Relaxed structures: TiO2

Films of TiO2 with (010) faces were cut to different thicknesses. Each has the bulk's composition, and bare surfaces. The in-plane lattice was held at the bulk's, and all atoms relaxed.

The (010) surface of TiO2 (Pbca), 4.6 Å film, relaxed in PBE (Quantum ESPRESSO):
12
Lattice="5.5063 0 0 0 5.1727 0 0 0 17.2554" pbc="T T F"
O 1.83 0.139 6.644
O 0.923 2.726 6.644
Ti 1.953 1.628 7.673
Ti 0.8 4.214 7.673
O 3.736 1.838 8.262
O 4.523 4.424 8.262
O 0.983 0.749 8.993
O 1.77 3.335 8.993
Ti 4.706 0.958 9.582
Ti 3.553 3.545 9.582
O 4.584 2.447 10.612
O 3.676 5.034 10.612

The (010) surface of TiO2 (Pbca), 9.3 Å film, relaxed in PBE (Quantum ESPRESSO):
24
Lattice="5.5063 0 0 0 5.1727 0 0 0 21.8872" pbc="T T F"
O 1.921 0.263 6.5
O 0.832 2.849 6.5
Ti 1.949 1.747 7.525
Ti 0.804 4.333 7.525
O 3.589 1.653 8.648
O 4.671 4.239 8.648
O 0.79 0.981 8.654
O 1.963 3.567 8.654
Ti 4.787 0.736 9.804
Ti 3.472 3.322 9.804
O 4.89 2.38 10.753
O 3.369 4.966 10.753
O 2.137 2.38 11.134
O 0.616 4.966 11.134
Ti 2.034 0.736 12.084
Ti 0.719 3.322 12.084
O 3.544 0.981 13.233
O 0.835 1.653 13.239
O 4.716 3.567 13.233
O 1.918 4.239 13.239
Ti 4.702 1.747 14.362
Ti 3.557 4.333 14.362
O 4.675 0.263 15.387
O 3.585 2.849 15.387

The (010) surface of TiO2 (Pbca), 13.9 Å film, relaxed in PBE (Quantum ESPRESSO):
36
Lattice="5.5063 0 0 0 5.1727 0 0 0 26.5191" pbc="T T F"
O 1.914 0.281 6.51
O 0.839 2.868 6.51
Ti 1.967 1.763 7.533
Ti 0.786 4.349 7.533
O 0.799 1.012 8.666
O 3.589 1.684 8.674
O 1.955 3.598 8.666
O 4.671 4.27 8.674
Ti 4.843 0.691 9.832
Ti 3.417 3.278 9.832
O 4.901 2.4 10.769
O 3.358 4.986 10.769
O 2.163 2.399 11.145
O 0.59 4.986 11.145
Ti 2.165 0.744 12.081
Ti 0.588 3.33 12.081
O 0.807 1.626 13.173
O 1.946 4.213 13.173
O 3.56 0.96 13.346
O 4.7 3.546 13.346
Ti 4.918 1.842 14.438
Ti 3.341 4.429 14.438
O 4.917 0.187 15.374
O 3.343 2.773 15.374
O 2.148 0.186 15.75
O 0.605 2.773 15.75
Ti 2.089 1.895 16.687
Ti 0.664 4.482 16.687
O 0.835 0.903 17.845
O 1.918 3.489 17.845
O 3.552 1.575 17.853
O 4.708 4.161 17.853
Ti 4.72 0.824 18.986
Ti 3.54 3.41 18.986
O 4.667 2.305 20.009
O 3.592 4.891 20.009
